Relaxed structures: PbVN2

In PbVN2, every Pb atom was replaced by Ge or Sn. Each began in the structure of PbVN2, and the atoms and the lattice relaxed within its symmetry.

SnVN2 (R-3m), held on the lattice of PbVN2, relaxed in PBEsol (VASP):
{"group": "R-3m", "cell": {"a": 2.989, "c": 19.436}, "sites": [["N", "6c", 0, 0, 0.28], ["Sn", "3b", 0, 0, 0.5], ["V", "3a", 0, 0, 0]]}
